Crystal record: Zn6TaSO7 (F-43m)

Zn6TaSO7 was modelled from Ca6VO8 (Fm-3m) by replacing 12.5% of the O by S in an ordered pattern, then replacing V by Ta, then replacing Ca by Zn.

Method
Structure relaxed by r2SCAN in our DFT code. Relaxed separately: the hybrid HSE06 (our DFT code), PBEsol (our DFT code) and the machine-learned potential MACE-MPA-0.

Computing times, on virtual CPUs of a shared AMD EPYC server
Method | k-points | One run
r2SCAN (our DFT code) | 6×6×6 | 50 s on 1 CPU
PBEsol (our DFT code) | 6×6×6 | 30 s on 1 CPU
SCAN (VASP) | 6×6×6 | not given
MS-PBEl (VASP) | 6×6×6 | not given
HSE06 (our DFT code) | 6×6×6 | 44 s on 8 CPUs
MACE-MPA-0 | n/a | under 1 s on 1 CPU
One run is the wall time to compute the 15-atom cell from scratch, at fixed geometry with those k-points, plus any analysis of its bands, orbitals and charges, which differs between methods.

A machine-learned potential finds that this structure, once disturbed, distorts and gains at least 100 meV per atom. The formation energy's elemental references include the S8 molecule. HSE06 tends to make a metal's bands too wide and its moments too large, so a GGA is often nearer to measurement. The density of states is a broadened average over interpolated bands, and can be 20% or more from the value at the Fermi level itself.

Structure
data_Zn6TaSO7
_symmetry_space_group_name_H-M 'F-43m'
_symmetry_Int_Tables_number 216
_cell_length_a 8.975
_cell_length_b 8.975
_cell_length_c 8.975
_cell_angle_alpha 90
_cell_angle_beta 90
_cell_angle_gamma 90
loop_
_atom_site_label
_atom_site_fract_x
_atom_site_fract_y
_atom_site_fract_z
S1 0.25 0.25 0.75
O1 0.25 0.25 0.25
O2 0 0 0.2238
Zn1 0.0128 0.25 0.25
Ta1 0 0 0

Properties
Method | Formation energy (eV/atom) | Volume per atom (Å³) | Density of states within 0.4 eV of E_F (states/eV per atom) | Highest phonon at Γ (cm⁻¹)
r2SCAN | −1.515 | 12.05 | 0.20 | n/a
HSE06 | −1.406 | 12.20 | 0.15 | 689
PBEsol | −1.374 | 11.95 | 0.21 | 651
MACE-MPA-0 | −1.493 | 12.44 | n/a | 626

It has no band gap in r2SCAN, and the states at the Fermi level are mainly Zn s and Ta d. It has none in HSE06 either.

Stability
At 0 K, PBEsol finds it unstable against strain.